Relaxed structures: HfNi4Sn

Biaxial strain was applied to HfNi4Sn in the (001) plane. Positive strain is tensile. The atoms and the rest of the lattice relaxed, so that the only stress is the imposed one.

HfNi4Sn (F-43m), relaxed in r2SCAN (VASP):
{"group": "F-43m", "cell": {"a": 6.836}, "sites": [["Hf", "4a", 0, 0, 0], ["Ni", "16e", 0.1254, 0.1254, 0.6254], ["Sn", "4c", 0.25, 0.25, 0.25]]}

HfNi4Sn (F-43m), relaxed in PBEsol (VASP):
{"group": "F-43m", "cell": {"a": 6.809}, "sites": [["Hf", "4a", 0, 0, 0], ["Ni", "16e", 0.1254, 0.1254, 0.3746], ["Sn", "4d", 0.25, 0.25, 0.75]]}

HfNi4Sn (F-43m), -2% biaxial strain in the (001) plane, relaxed in r2SCAN (VASP):
{"group": "I-4m2", "cell": {"a": 4.737, "c": 6.996}, "sites": [["Hf", "2a", 0, 0, 0], ["Ni", "8i", 0, 0.2502, 0.374], ["Sn", "2d", 0, 0.5, 0.75]]}

HfNi4Sn (F-43m), -2% biaxial strain in the (001) plane, relaxed in PBEsol (VASP):
{"group": "I-4m2", "cell": {"a": 4.719, "c": 6.972}, "sites": [["Hf", "2a", 0, 0, 0], ["Ni", "8i", 0, 0.2502, 0.374], ["Sn", "2d", 0, 0.5, 0.75]]}

HfNi4Sn (F-43m), -1% biaxial strain in the (001) plane, relaxed in r2SCAN (VASP):
{"group": "I-4m2", "cell": {"a": 4.786, "c": 6.914}, "sites": [["Hf", "2a", 0, 0, 0], ["Ni", "8i", 0, 0.2505, 0.3743], ["Sn", "2d", 0, 0.5, 0.75]]}

HfNi4Sn (F-43m), -1% biaxial strain in the (001) plane, relaxed in PBEsol (VASP):
{"group": "I-4m2", "cell": {"a": 4.767, "c": 6.889}, "sites": [["Hf", "2a", 0, 0, 0], ["Ni", "8i", 0, 0.2505, 0.3743], ["Sn", "2d", 0, 0.5, 0.75]]}

HfNi4Sn (F-43m), +1% biaxial strain in the (001) plane, relaxed in r2SCAN (VASP):
{"group": "I-4m2", "cell": {"a": 4.883, "c": 6.764}, "sites": [["Hf", "2a", 0, 0, 0], ["Ni", "8i", 0, 0.2513, 0.3749], ["Sn", "2d", 0, 0.5, 0.75]]}

HfNi4Sn (F-43m), +1% biaxial strain in the (001) plane, relaxed in PBEsol (VASP):
{"group": "I-4m2", "cell": {"a": 4.863, "c": 6.737}, "sites": [["Hf", "2a", 0, 0, 0], ["Ni", "8i", 0, 0.2512, 0.3749], ["Sn", "2d", 0, 0.5, 0.75]]}

HfNi4Sn (F-43m), +2% biaxial strain in the (001) plane, relaxed in r2SCAN (VASP):
{"group": "I-4m2", "cell": {"a": 4.931, "c": 6.694}, "sites": [["Hf", "2a", 0, 0, 0], ["Ni", "8i", 0, 0.2517, 0.6248], ["Sn", "2c", 0, 0.5, 0.25]]}

HfNi4Sn (F-43m), +2% biaxial strain in the (001) plane, relaxed in PBEsol (VASP):
{"group": "I-4m2", "cell": {"a": 4.911, "c": 6.666}, "sites": [["Hf", "2a", 0, 0, 0], ["Ni", "8i", 0, 0.2516, 0.3752], ["Sn", "2d", 0, 0.5, 0.75]]}

HfNi4Sn (F-43m), +2% biaxial strain in the (001) plane, other dimensions held, relaxed in r2SCAN (VASP):
{"group": "I-4m2", "cell": {"a": 4.931, "c": 6.837}, "sites": [["Hf", "2a", 0, 0, 0], ["Ni", "8i", 0, 0.2514, 0.6252], ["Sn", "2c", 0, 0.5, 0.25]]}

HfNi4Sn (F-43m), +2% biaxial strain in the (001) plane, other dimensions held, relaxed in PBEsol (VASP):
{"group": "I-4m2", "cell": {"a": 4.911, "c": 6.809}, "sites": [["Hf", "2a", 0, 0, 0], ["Ni", "8i", 0, 0.2514, 0.3748], ["Sn", "2d", 0, 0.5, 0.75]]}
